Crystal record: Rh3Ga (Pm-3m)

The starting structure is a calculated one from the Alexandria database (agm001828417).

PBEsol: plane-wave DFT (our DFT code), gave the structure
HSE06: hybrid DFT (our DFT code), relaxed for itself

Computing times, on virtual CPUs of a shared AMD EPYC server
Method | k-points | One run
PBEsol (our DFT code) | 11×11×11 | 18 s on 1 CPU
r2SCAN (our DFT code) | 11×11×11 | 16 s on 1 CPU
MS0 (VASP) | 11×11×11 | not given
HSE06 (our DFT code) | 9×9×9 | 23 s on 4 CPUs
HSEsol+SOC (our DFT code) | 9×9×9 | 55 s on 16 CPUs
PBEsol+DMFT (w2dynamics) | 18×18×18 | not given
One run is the wall time to compute the 4-atom cell from scratch, at fixed geometry with those k-points, plus any analysis of its bands, orbitals and charges, which differs between methods. DMFT's k-points and times are for primitive cells, which can have fewer atoms, and one run covers its bands and all the iterations of its loop.

The plasma energy is the unscreened one, from the bands' slopes on the Fermi surface, which was sampled on a fine grid of its own, and not on the k-mesh. It is not the plasmon's energy, which is shifted by transitions between bands. Among metals that have been measured, Drude fits to optical data mostly come within 10% of such values for simple and noble metals. They are up to about 40% lower for transition metals and their compounds, and lower still for strongly correlated ones. The resistivity is only the part that phonons cause in a perfect, ordered crystal, by the Boltzmann equation with harmonic phonons and no thermal expansion. In tests, half of 74 compounds measured 1.1 to 2 times r2SCAN's value, or 1.2 to 2.1 times PBEsol's, in part from their defects. A quarter measured more, carbides often several times as much, and a few about a third less than was computed. With a mean free path under about 3 nm a real metal's resistivity begins to saturate. That is left out, and may be why PBEsol puts titanium's and vanadium's about 25% high. HSE06 tends to make a metal's bands too wide and its moments too large, so a GGA is often nearer to measurement.

Method | Formation energy (eV/atom) | Volume per atom (Å³) | Resistivity from phonons at 300 K (mean over directions), in μΩ cm | Drude plasma energy (mean over directions), in eV
PBEsol | −0.257 | 13.60 | 28.6 | 5.03
HSE06 | −0.400 | 13.65 | n/a | n/a

It has no band gap in PBEsol, and the states at the Fermi level are mainly Rh d. It has none in HSE06 or HSEsol+SOC either. Local-orbital vdW-DF2 in the program SIESTA disagrees on the volume per atom, giving 15.66 Å³. Dynamical mean-field theory (PBEsol+DMFT in w2dynamics; U = 4.5 eV and J = 0.67 eV on Rh d) describes the paramagnet at 600 K. Such results depend on U and J. The paramagnet is a Fermi liquid. It has a mass enhancement of 1.2 and no large unscreened d moment.

At 0 K, PBEsol finds no imaginary vibration in a supercell of 256 atoms, though r2SCAN in our DFT code finds an imaginary vibration in a supercell of 256 atoms, which may only come from too few k-points.

The crystal is cubic (Pm-3m). Its primitive cell in JSON:
{"lattice_angstrom": [[3.7894, 0.0, 0.0], [0.0, 3.7894, 0.0], [0.0, 0.0, 3.7894]], "species": ["Ga", "Rh", "Rh", "Rh"], "fractional": [[0.0, 0.0, 0.0], [0.0, 0.5, 0.5], [0.5, 0.0, 0.5], [0.5, 0.5, 0.0]]}